Orthorhombic Ca4Cu3Zn from first principles

The starting structure is a calculated one from the Alexandria database (agm006105145).

How was it computed?
The geometry is from r2SCAN (VASP, 500 eV cutoff) under symmetry constraints. Single-point runs followed with the hybrid HSE06 (VASP). Values from PBEsol (VASP) and the machine-learned potential SevenNet-0 follow a separate relaxation.

Computing times, on virtual CPUs of a shared Intel Xeon server
Method | k-points | One run
r2SCAN (VASP) | 10×10×4 | not given
r2SCAN (GPAW) | 10×10×4 | 9.7 min on 8 CPUs
PBEsol (VASP) | 10×10×4 | not given
OFR2 (VASP) | 10×10×4 | not given
HSE06 (VASP) | 8×8×4 | not given
SevenNet-0 | n/a | under 1 s on 1 CPU
One run is the wall time to compute the 8-atom cell from scratch, at fixed geometry with those k-points, plus any analysis of its bands, orbitals and charges, which differs between methods. HSE06 (VASP) takes its exact exchange from every second k-point along each axis.

HSE06 tends to make a metal's bands too wide and its moments too large, so a GGA is often nearer to measurement. The density of states is a broadened average over interpolated bands, and can be 20% or more from the value at the Fermi level itself.

Where are the atoms?
{"space_group": "Pmm2 (No. 25)", "abc_angstrom": [4.234, 4.266, 10.798], "angles": [90, 90, 90], "sites": [["Ca", "1a", 0, 0, 0.0005], ["Ca", "1b", 0, 0.5, 0.2936], ["Ca", "1c", 0.5, 0, 0.5041], ["Ca", "1d", 0.5, 0.5, 0.7828], ["Cu", "1a", 0, 0, 0.6999], ["Cu", "1b", 0, 0.5, 0.5874], ["Cu", "1c", 0.5, 0, 0.2052], ["Zn", "1d", 0.5, 0.5, 0.0873]]}

What does the calculation predict?
Method | Formation energy (eV/atom) | Volume per atom (Å³) | Bulk modulus (GPa) | Density of states at E_F (states/eV per atom)
r2SCAN | −0.140 | 24.38 | n/a | 0.60
HSE06 | n/a | n/a | n/a | 0.47
PBEsol | −0.129 | 23.48 | n/a | 0.60
SevenNet-0 | −0.170 | 24.49 | 33 | n/a

It has no band gap in r2SCAN. It has none in HSE06 either.

What is known of its stability?
At 0 K, SevenNet-0 finds no imaginary vibration in a supercell of 32 atoms.